Relaxed structures: HfZrSe4

Biaxial strain was applied to a sheet of HfZrSe4 in its plane. Positive strain is tensile. Only the atoms relaxed in the strained cells.

A sheet of HfZrSe4, relaxed in PBE (VASP):
6
Lattice="6.5501 0 0 0 3.7878 0 0 0 16.1891" pbc="T T F"
Se 2.201 0 6.519
Se 5.442 1.894 6.514
Zr 0 0 8.095
Hf 3.275 1.894 8.095
Se 4.349 0 9.67
Se 1.108 1.894 9.675

A sheet of HfZrSe4, +1% biaxial strain in its plane, relaxed in PBE (VASP):
6
Lattice="6.6156 0 0 0 3.8258 0 0 0 16.1891" pbc="T T F"
Se 2.223 0 6.536
Se 5.496 1.913 6.531
Zr 0 0 8.095
Hf 3.308 1.913 8.095
Se 4.392 0 9.653
Se 1.119 1.913 9.658

A sheet of HfZrSe4, +2% biaxial strain in its plane, relaxed in PBE (VASP):
6
Lattice="6.6811 0 0 0 3.8637 0 0 0 16.1891" pbc="T T F"
Se 5.55 1.932 6.549
Se 2.246 0 6.553
Zr 0 0 8.095
Hf 3.341 1.932 8.095
Se 4.436 0 9.636
Se 1.131 1.932 9.641

A sheet of HfZrSe4, +3% biaxial strain in its plane, relaxed in PBE (VASP):
6
Lattice="6.7466 0 0 0 3.9015 0 0 0 16.1891" pbc="T T F"
Se 2.268 0 6.571
Se 5.605 1.951 6.566
Zr 0 0 8.095
Hf 3.373 1.951 8.095
Se 4.479 0 9.618
Se 1.142 1.951 9.623
